Relaxed structures: SnHg2TeSSe

Hydrostatic pressure was applied to SnHg2TeSSe. The atoms and the lattice relaxed at each pressure.

SnHg2TeSSe (P21), at 1 GPa, relaxed in PBEsol (doubtful):
{"group": "P2_1", "cell": {"a": 6.493, "b": 6.561, "c": 8.404, "beta": 112.53}, "sites": [["Hg", "2a", 0.3166, 0.4775, 0.3272], ["Hg", "2a", 0.3455, 0.0068, 0.9967], ["S", "2a", 0.2855, 0.3871, 0.0235], ["Se", "2a", 0.0884, 0.8705, 0.6886], ["Sn", "2a", 0.0927, 0.4516, 0.6853], ["Te", "2a", 0.3669, 0.9028, 0.3312]]}

SnHg2TeSSe (P21), at 2 GPa, relaxed in PBEsol:
{"group": "P2_1", "cell": {"a": 5.888, "b": 5.766, "c": 8.908, "beta": 108.84}, "sites": [["Hg", "2a", 0.2461, 0.4445, 0.9905], ["Hg", "2a", 0.4095, 0.9275, 0.3188], ["S", "2a", 0.2471, 0.932, 0.9931], ["Se", "2a", 0.0837, 0.4254, 0.6668], ["Sn", "2a", 0.0956, 0.9413, 0.6871], ["Te", "2a", 0.4116, 0.4255, 0.3274]]}

SnHg2TeSSe (P21), at 3 GPa, relaxed in PBEsol:
{"group": "P2_1", "cell": {"a": 5.864, "b": 5.727, "c": 8.863, "beta": 108.76}, "sites": [["Hg", "2a", 0.2472, 0.4324, 0.9909], ["Hg", "2a", 0.4087, 0.9329, 0.3181], ["S", "2a", 0.2476, 0.9326, 0.9931], ["Se", "2a", 0.0837, 0.4328, 0.6665], ["Sn", "2a", 0.0962, 0.9327, 0.6857], ["Te", "2a", 0.4105, 0.4328, 0.3282]]}
